Relaxed structures: Cs2PbGeI6

Hydrostatic pressure was applied to Cs2PbGeI6. The atoms and the lattice relaxed at each pressure.

Cs2PbGeI6 (P4/mmm), at 1.5 GPa, relaxed in PBE (VASP):
{"group": "P4/mmm", "cell": {"a": 6.081, "c": 12.083}, "sites": [["Cs", "2g", 0, 0, 0.2591], ["Ge", "1d", 0.5, 0.5, 0.5], ["I", "2e", 0, 0.5, 0.5], ["I", "2f", 0, 0.5, 0], ["I", "2h", 0.5, 0.5, 0.2601], ["Pb", "1c", 0.5, 0.5, 0]]}

Cs2PbGeI6 (P4/mmm), at 3 GPa, relaxed in PBE (VASP):
{"group": "P4/mmm", "cell": {"a": 5.963, "c": 11.853}, "sites": [["Cs", "2g", 0, 0, 0.2572], ["Ge", "1d", 0.5, 0.5, 0.5], ["I", "2e", 0, 0.5, 0.5], ["I", "2f", 0, 0.5, 0], ["I", "2h", 0.5, 0.5, 0.2596], ["Pb", "1c", 0.5, 0.5, 0]]}

Cs2PbGeI6 (P4/mmm), at 6 GPa, relaxed in PBE (VASP):
{"group": "P4/mmm", "cell": {"a": 5.789, "c": 11.5}, "sites": [["Cs", "2g", 0, 0, 0.2566], ["Ge", "1d", 0.5, 0.5, 0.5], ["I", "2e", 0, 0.5, 0.5], ["I", "2f", 0, 0.5, 0], ["I", "2h", 0.5, 0.5, 0.2591], ["Pb", "1c", 0.5, 0.5, 0]]}
